Relaxed structures: SnSi5C3Ge3

In SnSi5C3Ge3, every Sn atom was replaced by Zr, Nb, Ta or Pb. Each began in the structure of SnSi5C3Ge3, and the atoms and the lattice relaxed within its symmetry.

SnSi5C3Ge3 (P3m1), relaxed in PBE (GPAW):
{"group": "P3m1", "cell": {"a": 3.591, "c": 18.077}, "sites": [["C", "1a", 0, 0, 0.7746], ["C", "1c", "2/3", "1/3", 0.2875], ["C", "1c", "2/3", "1/3", 0.6391], ["Ge", "1a", 0, 0, 0.1249], ["Ge", "1a", 0, 0, 0.4764], ["Ge", "1c", "2/3", "1/3", 0.9369], ["Si", "1a", 0, 0, 0.669], ["Si", "1a", 0, 0, 0.9931], ["Si", "1c", "2/3", "1/3", 0.1826], ["Si", "1c", "2/3", "1/3", 0.5329], ["Si", "1c", "2/3", "1/3", 0.8027], ["Sn", "1a", 0, 0, 0.3302]]}

ZrSi5C3Ge3 (P3m1), unstable to distortion according to a learned potential, relaxed in PBE (GPAW):
{"group": "P3m1", "cell": {"a": 3.547, "c": 18.399}, "sites": [["C", "1a", 0, 0, 0.7767], ["C", "1c", "2/3", "1/3", 0.2836], ["C", "1c", "2/3", "1/3", 0.6427], ["Ge", "1a", 0, 0, 0.1238], ["Ge", "1a", 0, 0, 0.4723], ["Ge", "1c", "2/3", "1/3", 0.9367], ["Si", "1a", 0, 0, 0.6722], ["Si", "1a", 0, 0, 0.9941], ["Si", "1c", "2/3", "1/3", 0.1832], ["Si", "1c", "2/3", "1/3", 0.5379], ["Si", "1c", "2/3", "1/3", 0.8051], ["Zr", "1a", 0, 0, 0.3216]]}

PbSi5C3Ge3 (P3m1), relaxed in PBE (GPAW):
{"group": "P3m1", "cell": {"a": 3.625, "c": 18.216}, "sites": [["C", "1a", 0, 0, 0.7754], ["C", "1c", "2/3", "1/3", 0.282], ["C", "1c", "2/3", "1/3", 0.6411], ["Ge", "1a", 0, 0, 0.1223], ["Ge", "1a", 0, 0, 0.4809], ["Ge", "1c", "2/3", "1/3", 0.9368], ["Pb", "1a", 0, 0, 0.3311], ["Si", "1a", 0, 0, 0.6707], ["Si", "1a", 0, 0, 0.9912], ["Si", "1c", "2/3", "1/3", 0.179], ["Si", "1c", "2/3", "1/3", 0.5357], ["Si", "1c", "2/3", "1/3", 0.8036]]}
